CsNi3Sn3 (Pmmn)

The starting structure is that of KAu3Sn3 (Pmmn), with Au replaced by Ni, and K replaced by Cs.

Method
VASP relaxed the atoms and the lattice in PBE, with PBE PAW potentials (Ni_pv, Sn_d, Cs_sv), a 520 eV cutoff, Gaussian smearing of 0.1 eV and 6×4×3 k-points along the computed cell's own vectors. The spins are collinear and spin–orbit coupling is left out, so no moment has an orbital part. An atom's moment is the part within a sphere round it, so the atoms' moments needn't add up to the cell's.

Computing times, on virtual CPUs of a shared Intel Xeon server
Method | k-points | Work | Runs | Total CPU time
PBE (VASP) | 6×4×3 | 1 cell of 14 atoms, relaxed | 7 | 9.7 h
A total includes any relaxation, mostly from another method's geometry, and further runs for band edges, spin states, other properties or references, whose cells and meshes can differ.

The PBE formation energy is against the pure elements, each relaxed by the same method, and has no fitted corrections. In a test on known compounds, such values lay typically 0.05 eV per atom from measured enthalpies, and over 0.18 in one case of ten.

Structure
The crystal is orthorhombic, Pmmn (No. 59, origin choice 1), with a = 4.278 Å, b = 7.785 Å, c = 8.860 Å. These and the sites are of the conventional cell, and the computed one has 14 atoms.

Element | Site | Position | Spin moment in PBE (μB)
Ni | 4e | 0, 0.2965, 0.5701 | 0.00
Ni | 2a | 0, 0, 0.0665 | 0.00
Sn | 4e | 0, 0.3069, 0.8770 | 0.00
Sn | 2a | 0, 0, 0.3869 | 0.00
Cs | 2b | 0, 1/2, 0.2700 | 0.00

Results
Net spin moment of the 14-atom cell: PBE gives 0.00 μB
Formation energy: PBE gives 0.049 eV/atom
Volume: PBE gives 21.08 Å³ per atom

In PBE the state given has no atom with a moment of 0.1 μB or more, and no gap or one of under 0.1 eV. Its spins started with sizes of 1.5 μB on Ni. The crystal was first relaxed from a start with parallel spins, and two other patterns of signs were then tried at that geometry. Both ended with much the same moments as the first. An order that wasn't tried may lie lower. The relaxation kept the symmetry of the atoms and their starting spins. Any distortions of under 0.02 Å were then averaged out.

As the formation energy is positive, the crystal is unstable against its elements in this method.